V2CoNiSi2 (P-4m2)

The starting structure is that of CoSi2 (Fm-3m), with 1/2 of the Si replaced by V and 1/2 of the Co replaced by Ni in one ordered arrangement.

We optimised the atoms and lattice with plane-wave PBEsol in GPAW, keeping the symmetry. We then ran revTPSS (VASP) and mBEEF (VASP) on the result. For comparison we relaxed it with the machine-learned potential MACE-MPA-0.

Computing times, on virtual CPUs of a shared AMD EPYC server
Method | k-points | One run
PBEsol (GPAW) | 9×9×6 | 2.2 min on 8 CPUs
revTPSS (VASP) | 9×9×6 | not given
mBEEF (VASP) | 9×9×6 | not given
MACE-MPA-0 | n/a | under 1 s on 1 CPU
One run is the wall time to compute the 6-atom cell from scratch, at fixed geometry with those k-points, plus any analysis of its bands, orbitals and charges, which differs between methods.

mBEEF is a meta-GGA that was fitted to molecules, solids and adsorption together. The density of states is a broadened average over interpolated bands, and can be 20% or more from the value at the Fermi level itself. The spins were started parallel, and another order may lie lower. The k-mesh alone can make changes of about 3% in the density of states, so its trend here is hardly resolved.

Formation energy (eV/atom): PBEsol gives −0.480, MACE-MPA-0 gives −0.408
Spin moment per atom (μB): PBEsol gives 0.06, revTPSS gives 0.13, mBEEF gives 0.17
Volume per atom (Å³): PBEsol gives 13.11, MACE-MPA-0 gives 13.66
Bulk modulus (GPa): MACE-MPA-0 gives 185
Density of states at E_F (states/eV per atom): PBEsol gives 1.08, revTPSS gives 0.88, mBEEF gives 0.53

It has no band gap in PBEsol, and the states at the Fermi level are mainly V d. With 12×12×9 k-points in place of 9×9×6, PBEsol gives a spin moment per atom of 0.03 μB.

At 0 K, MACE-MPA-0 finds no imaginary vibration in a supercell of 48 atoms.

The crystal is tetragonal (P-4m2). Its primitive cell in fractional coordinates:
a, b, c = 3.817, 3.817, 5.401 Å; α, β, γ = 90°, 90°, 90°
Si 0 0.5 0.7474
Si 0.5 0 0.2526
V 0 0.5 0.2414
V 0.5 0 0.7586
Co 0 0 0
Ni 0.5 0.5 0.5